Computed properties of La6BiS12 (R-3)

La6BiS12 was modelled from La6BiO12 (R-3) by replacing O by S.

The geometry is from r2SCAN (500 eV cutoff) under symmetry constraints. Values from the hybrid HSE06, PBEsol and the machine-learned potential MACE-MPA-0 follow a separate relaxation.

Computing times, on virtual CPUs of a shared Intel Xeon server
Method | k-points | One run
r2SCAN | 5×5×5 | 3.2 min on 4 CPUs
PBEsol | 5×5×5 | 3 min on 2 CPUs
r2SCAN (second run) | 5×5×5 | 2.8 min on 2 CPUs
HSE06 | 5×5×5 | 2.7 min on 12 CPUs
HISS | 5×5×5 | 2.7 min on 12 CPUs
MACE-MPA-0 | n/a | under 1 s on 1 CPU
One run is the wall time to compute the 19-atom cell from scratch, at fixed geometry with those k-points, plus any analysis of its bands, orbitals and charges, which differs between methods.

r2SCAN: This metal's phonons change too much with the k-mesh or smearing to give. The formation energy's elemental references include the S8 molecule. HSE06 tends to make a metal's bands too wide and its moments too large, so a GGA is often nearer to measurement. The density of states is a broadened average over interpolated bands, and can be 20% or more from the value at the Fermi level itself.

The crystal is trigonal, R-3 (No. 148, hexagonal axes), with a = 12.248 Å, c = 12.166 Å. Its sites are S 18f (0.0325, 0.2197, 0.4002), 18f (0.2229, 0.1363, 0.1204); La 18f (0.2920, 0.3996, 0.0352); Bi 3a (0, 0, 0).

Formation energy (eV/atom): r2SCAN gives −1.950, HSE06 gives −1.849, PBEsol gives −1.717, MACE-MPA-0 gives −1.709
Volume per atom (Å³): r2SCAN gives 27.73, HSE06 gives 27.50, PBEsol gives 26.65, MACE-MPA-0 gives 27.60
Density of states within 0.4 eV of E_F (states/eV per atom): r2SCAN gives 0.32, HSE06 gives 0.12, PBEsol gives 0.27

It has no band gap in r2SCAN, and the states at the Fermi level are mainly S p. It has none in HSE06 or HISS either. With 6×6×6 k-points in place of 5×5×5, r2SCAN gives a density of states within 0.4 eV of E_F of 0.29 states/eV per atom.

At 0 K, MACE-MPA-0 finds it unstable, with imaginary vibration at the zone centre (down to 131i cm⁻¹).